Relaxed structures: HfZr3O8

In HfZr3O8, every Hf atom was replaced by Ti or Sn. Each began in the structure of HfZr3O8, and the atoms and the lattice relaxed within its symmetry.

Zr3TiO8 (I-42m), held on the lattice of HfZr3O8, relaxed in PBE (VASP):
{"group": "I-42m", "cell": {"a": 5.111, "c": 10.536}, "sites": [["O", "8i", 0.2053, 0.2053, 0.1589], ["O", "8i", 0.2225, 0.2225, 0.4099], ["Ti", "2b", 0, 0, 0.5], ["Zr", "2a", 0, 0, 0], ["Zr", "4d", 0, 0.5, 0.25]]}
